Relaxed structures: Mg2FeCo3

In Mg2FeCo3, one Co atom in 12 was replaced by Ni, Zn or Ga. All runs used one cell of 24 atoms, in which the atoms and the lattice relaxed.

Mg2FeCo3 (R-3m), spin-polarized, relaxed in PBEsol:
{"group": "R-3m", "cell": {"a": 4.807, "c": 11.561}, "sites": [["Co", "9d", 0, 0.5, 0.5], ["Fe", "3a", 0, 0, 0], ["Mg", "6c", 0, 0, 0.3751]]}

Mg2FeCo3 (R-3m), spin-polarized, relaxed in HSE06 (doubtful):
{"group": "R-3m", "cell": {"a": 4.988, "c": 12.211}, "sites": [["Co", "9d", 0, 0.5, 0.5], ["Fe", "3a", 0, 0, 0], ["Mg", "6c", 0, 0, 0.378]]}

Ni substituting for Co in Mg2FeCo3 (R-3m), 1 in 12, spin-polarized, relaxed in PBEsol:
{"group": "C2/m", "cell": {"a": 9.513, "b": 9.567, "c": 6.778, "beta": 91.63}, "sites": [["Co", "2a", 0, 0, 0], ["Co", "4f", 0.25, 0.25, 0.5], ["Co", "8j", 0.1252, 0.1256, 0.7505], ["Co", "8j", 0.1275, 0.3761, 0.7479], ["Fe", "4h", 0, 0.2506, 0.5], ["Fe", "4i", 0.2484, 0, 0.002], ["Mg", "4i", 0.1243, 0.5, 0.3736], ["Mg", "4i", 0.1247, 0, 0.3757], ["Mg", "8j", 0.1244, 0.2509, 0.1244], ["Ni", "2b", 0, 0.5, 0]]}

Zn substituting for Co in Mg2FeCo3 (R-3m), 1 in 12, spin-polarized, relaxed in PBEsol:
{"group": "C2/m", "cell": {"a": 9.589, "b": 9.61, "c": 6.791, "beta": 91.69}, "sites": [["Co", "2a", 0, 0, 0], ["Co", "4f", 0.25, 0.25, 0.5], ["Co", "8j", 0.1254, 0.1261, 0.7498], ["Co", "8j", 0.1284, 0.3759, 0.7477], ["Fe", "4h", 0, 0.2509, 0.5], ["Fe", "4i", 0.244, 0, 0.0019], ["Mg", "4i", 0.1235, 0, 0.3763], ["Mg", "4i", 0.1264, 0.5, 0.3795], ["Mg", "8j", 0.1262, 0.2476, 0.1258], ["Zn", "2b", 0, 0.5, 0]]}

Ga substituting for Co in Mg2FeCo3 (R-3m), 1 in 12, spin-polarized, relaxed in PBEsol:
{"group": "C2/m", "cell": {"a": 9.573, "b": 9.646, "c": 6.788, "beta": 91.3}, "sites": [["Co", "2a", 0, 0, 0], ["Co", "4f", 0.25, 0.25, 0.5], ["Co", "8j", 0.1254, 0.1259, 0.7493], ["Co", "8j", 0.1267, 0.3755, 0.7491], ["Fe", "4h", 0, 0.2507, 0.5], ["Fe", "4i", 0.2448, 0, 0.9994], ["Ga", "2b", 0, 0.5, 0], ["Mg", "4i", 0.1237, 0, 0.3759], ["Mg", "4i", 0.1273, 0.5, 0.3823], ["Mg", "8j", 0.1269, 0.246, 0.1265]]}

Ga substituting for Co in Mg2FeCo3 (R-3m), 1 in 12, spin-polarized, relaxed in HSE06 (doubtful):
{"group": "C2/m", "cell": {"a": 10.045, "b": 9.999, "c": 7.051, "beta": 90.24}, "sites": [["Co", "2a", 0, 0, 0], ["Co", "4f", 0.25, 0.25, 0.5], ["Co", "8j", 0.1248, 0.1264, 0.7477], ["Co", "8j", 0.1262, 0.3749, 0.7473], ["Fe", "4h", 0, 0.2526, 0.5], ["Fe", "4i", 0.2435, 0, 0.9997], ["Ga", "2b", 0, 0.5, 0], ["Mg", "4i", 0.1281, 0, 0.3761], ["Mg", "4i", 0.1301, 0.5, 0.383], ["Mg", "8j", 0.1238, 0.2477, 0.122]]}
